Relaxed structures: HFeO2

A uniaxial stress strained HFeO2 along [100]. Positive strain is tensile. The atoms and the rest of the lattice relaxed, so that the only stress is the imposed one.

HFeO2 (Pnma), +0.5% uniaxial strain along [100], spin-polarized, relaxed in PBE:
{"group": "Pnma", "cell": {"a": 10.074, "b": 3.016, "c": 4.654}, "sites": [["Fe", "4c", 0.1504, 0.75, 0.5408], ["H", "4c", 0.081, 0.25, 0.0999], ["O", "4c", 0.0517, 0.25, 0.3022], ["O", "4c", 0.2031, 0.25, 0.7893]]}

HFeO2 (Pnma), +1% uniaxial strain along [100], spin-polarized, relaxed in PBE:
{"group": "Pnma", "cell": {"a": 10.124, "b": 3.013, "c": 4.647}, "sites": [["Fe", "4c", 0.1504, 0.75, 0.5395], ["H", "4c", 0.081, 0.25, 0.0993], ["O", "4c", 0.0517, 0.25, 0.3019], ["O", "4c", 0.2034, 0.25, 0.7883]]}

HFeO2 (Pnma), +1.5% uniaxial strain along [100], spin-polarized, relaxed in PBE:
{"group": "Pnma", "cell": {"a": 10.174, "b": 3.009, "c": 4.641}, "sites": [["Fe", "4c", 0.1505, 0.75, 0.5382], ["H", "4c", 0.0809, 0.25, 0.0987], ["O", "4c", 0.0518, 0.25, 0.3015], ["O", "4c", 0.2036, 0.25, 0.7872]]}

HFeO2 (Pnma), +1.5% uniaxial strain along [100], other dimensions held, spin-polarized, relaxed in PBE:
{"group": "Pnma", "cell": {"a": 10.174, "b": 3.02, "c": 4.661}, "sites": [["Fe", "4c", 0.1508, 0.75, 0.5377], ["H", "4c", 0.0803, 0.25, 0.1004], ["O", "4c", 0.0518, 0.25, 0.3025], ["O", "4c", 0.204, 0.25, 0.7853]]}
